Relaxed structures: MnCu2Ga

In MnCu2Ga, one Ga atom in 8 was replaced by In, Sn or Pb. All runs used one cell of 32 atoms, in which the atoms and the lattice relaxed.

MnCu2Ga (P4/mmm), spin-polarized, relaxed in r2SCAN:
{"group": "P4/mmm", "cell": {"a": 3.691, "c": 3.765}, "sites": [["Cu", "2e", 0, 0.5, 0.5], ["Ga", "1c", 0.5, 0.5, 0], ["Mn", "1a", 0, 0, 0]]}

MnCu2Ga (P4/mmm), spin-polarized, relaxed in r2SCAN+rVV10:
{"group": "P4/mmm", "cell": {"a": 3.673, "c": 3.75}, "sites": [["Cu", "2e", 0, 0.5, 0.5], ["Ga", "1c", 0.5, 0.5, 0], ["Mn", "1a", 0, 0, 0]]}

In substituting for Ga in MnCu2Ga (P4/mmm), 1 in 8, spin-polarized, relaxed in r2SCAN:
{"group": "I4/mmm", "cell": {"a": 7.454, "c": 15.052}, "sites": [["Cu", "16n", 0, 0.2484, 0.3736], ["Cu", "16n", 0, 0.2564, 0.1266], ["Ga", "2b", 0, 0, 0.5], ["Ga", "4c", 0, 0.5, 0], ["Ga", "4d", 0, 0.5, 0.25], ["Ga", "4e", 0, 0, 0.248], ["In", "2a", 0, 0, 0], ["Mn", "8f", 0.25, 0.25, 0.25], ["Mn", "8h", 0.2429, 0.2429, 0.5]]}

In substituting for Ga in MnCu2Ga (P4/mmm), 1 in 8, spin-polarized, relaxed in PBEsol:
{"group": "I4/mmm", "cell": {"a": 7.252, "c": 15.138}, "sites": [["Cu", "16n", 0, 0.2487, 0.1262], ["Cu", "16n", 0, 0.2552, 0.3734], ["Ga", "2a", 0, 0, 0], ["Ga", "4c", 0, 0.5, 0], ["Ga", "4d", 0, 0.5, 0.25], ["Ga", "4e", 0, 0, 0.2512], ["In", "2b", 0, 0, 0.5], ["Mn", "8f", 0.25, 0.25, 0.25], ["Mn", "8h", 0.2424, 0.2424, 0]]}

In substituting for Ga in MnCu2Ga (P4/mmm), 1 in 8, spin-polarized, relaxed in r2SCAN+rVV10:
{"group": "I4/mmm", "cell": {"a": 7.418, "c": 14.988}, "sites": [["Cu", "16n", 0, 0.2485, 0.1263], ["Cu", "16n", 0, 0.2563, 0.3734], ["Ga", "2a", 0, 0, 0], ["Ga", "4c", 0, 0.5, 0], ["Ga", "4d", 0, 0.5, 0.25], ["Ga", "4e", 0, 0, 0.2519], ["In", "2b", 0, 0, 0.5], ["Mn", "8f", 0.25, 0.25, 0.25], ["Mn", "8h", 0.243, 0.243, 0]]}

Sn substituting for Ga in MnCu2Ga (P4/mmm), 1 in 8, spin-polarized, relaxed in r2SCAN:
{"group": "I4/mmm", "cell": {"a": 7.477, "c": 14.966}, "sites": [["Cu", "16n", 0, 0.2487, 0.3744], ["Cu", "16n", 0, 0.2565, 0.1275], ["Ga", "2b", 0, 0, 0.5], ["Ga", "4c", 0, 0.5, 0], ["Ga", "4d", 0, 0.5, 0.25], ["Ga", "4e", 0, 0, 0.2496], ["Mn", "8f", 0.25, 0.25, 0.25], ["Mn", "8h", 0.2448, 0.2448, 0.5], ["Sn", "2a", 0, 0, 0]]}

Sn substituting for Ga in MnCu2Ga (P4/mmm), 1 in 8, spin-polarized, relaxed in PBEsol:
{"group": "I4/mmm", "cell": {"a": 7.264, "c": 15.089}, "sites": [["Cu", "16n", 0, 0.2487, 0.1256], ["Cu", "16n", 0, 0.2555, 0.3726], ["Ga", "2a", 0, 0, 0], ["Ga", "4c", 0, 0.5, 0], ["Ga", "4d", 0, 0.5, 0.25], ["Ga", "4e", 0, 0, 0.2504], ["Mn", "8f", 0.25, 0.25, 0.25], ["Mn", "8h", 0.2445, 0.2445, 0], ["Sn", "2b", 0, 0, 0.5]]}

Sn substituting for Ga in MnCu2Ga (P4/mmm), 1 in 8, spin-polarized, relaxed in r2SCAN+rVV10:
{"group": "I4/mmm", "cell": {"a": 7.437, "c": 14.915}, "sites": [["Cu", "16n", 0, 0.2487, 0.1256], ["Cu", "16n", 0, 0.2563, 0.3726], ["Ga", "2a", 0, 0, 0], ["Ga", "4c", 0, 0.5, 0], ["Ga", "4d", 0, 0.5, 0.25], ["Ga", "4e", 0, 0, 0.2504], ["Mn", "8f", 0.25, 0.25, 0.25], ["Mn", "8h", 0.2448, 0.2448, 0], ["Sn", "2b", 0, 0, 0.5]]}

Pb substituting for Ga in MnCu2Ga (P4/mmm), 1 in 8, spin-polarized, relaxed in r2SCAN:
{"group": "I4/mmm", "cell": {"a": 7.519, "c": 14.968}, "sites": [["Cu", "16n", 0, 0.2474, 0.3741], ["Cu", "16n", 0, 0.2614, 0.1288], ["Ga", "2b", 0, 0, 0.5], ["Ga", "4c", 0, 0.5, 0], ["Ga", "4d", 0, 0.5, 0.25], ["Ga", "4e", 0, 0, 0.2484], ["Mn", "8f", 0.25, 0.25, 0.25], ["Mn", "8h", 0.2429, 0.2429, 0.5], ["Pb", "2a", 0, 0, 0]]}

Pb substituting for Ga in MnCu2Ga (P4/mmm), 1 in 8, spin-polarized, relaxed in PBEsol:
{"group": "I4/mmm", "cell": {"a": 7.288, "c": 15.119}, "sites": [["Cu", "16n", 0, 0.2479, 0.126], ["Cu", "16n", 0, 0.2589, 0.3714], ["Ga", "2a", 0, 0, 0], ["Ga", "4c", 0, 0.5, 0], ["Ga", "4d", 0, 0.5, 0.25], ["Ga", "4e", 0, 0, 0.2511], ["Mn", "8f", 0.25, 0.25, 0.25], ["Mn", "8h", 0.2422, 0.2422, 0], ["Pb", "2b", 0, 0, 0.5]]}

Pb substituting for Ga in MnCu2Ga (P4/mmm), 1 in 8, spin-polarized, relaxed in r2SCAN+rVV10:
{"group": "I4/mmm", "cell": {"a": 7.474, "c": 14.931}, "sites": [["Cu", "16n", 0, 0.2474, 0.3739], ["Cu", "16n", 0, 0.261, 0.1287], ["Ga", "2b", 0, 0, 0.5], ["Ga", "4c", 0, 0.5, 0], ["Ga", "4d", 0, 0.5, 0.25], ["Ga", "4e", 0, 0, 0.2483], ["Mn", "8f", 0.25, 0.25, 0.25], ["Mn", "8h", 0.2427, 0.2427, 0.5], ["Pb", "2a", 0, 0, 0]]}
